Zr5FeAs3 (P63/mcm)

The starting structure is that of Zr5FeSb3 (P63/mcm), with Sb replaced by As.

VASP relaxed the atoms and the lattice in PBE, with PBE PAW potentials (Fe_pv, As, Zr_sv), a 520 eV cutoff, Gaussian smearing of 0.1 eV and 4×4×5 k-points along the computed cell's own vectors. The spins are collinear and spin–orbit coupling is left out, so no moment has an orbital part. An atom's moment is the part within a sphere round it, so the atoms' moments needn't add up to the cell's. In a test, such moments on V to Ni lay typically 0.2 to 0.4 μB from measured ordered moments. In a test, a search of spin orders like the one below ended with antiparallel spins for three in four known antiferromagnets, and with parallel ones for seven in eight ferromagnets.

Computing times, on virtual CPUs of a shared server
Method | k-points | Work | Runs | Total CPU time
PBE (VASP) | 4×4×5 | 1 cell of 18 atoms, relaxed | 5 | 1.9 h
A total includes any relaxation, mostly from another method's geometry, and further runs for band edges, spin states, other properties or references, whose cells and meshes can differ.

The PBE formation energy is against the pure elements, each relaxed by the same method, and has no fitted corrections. In a test on known compounds, such values lay typically 0.05 eV per atom from measured enthalpies, and over 0.18 in one case of ten. It doesn't show whether the crystal is stable against other compounds.

The crystal is hexagonal, P63/mcm (No. 193), with a = 8.253 Å, c = 5.614 Å. These and the sites are of the conventional cell, and the computed one has 18 atoms.

Element | Site | Position | Spin moment in PBE (μB)
Fe | 2b | 0, 0, 0 | 1.52
As | 6g | 0, 0.3866, 1/4 | 0.02
Zr | 6g | 0, 0.7344, 1/4 | −0.09
Zr | 4d | 1/3, 2/3, 0 | 0.06

Net spin moment of the 18-atom cell: PBE gives 2.95 μB
Formation energy: PBE gives −0.805 eV/atom
Volume: PBE gives 18.40 Å³ per atom

In PBE the state given has parallel spins, and no gap or one of under 0.1 eV. Its spins started with sizes of 3 μB on Fe. The crystal was first relaxed from a start with parallel spins, and one other pattern of signs was then tried at that geometry. The first state is the one given. The other had antiparallel spins that cancel, and lay 79 meV per atom of Fe above it. An order that wasn't tried may lie lower. The relaxation kept the symmetry of the atoms and their starting spins. Any distortions of under 0.02 Å were then averaged out.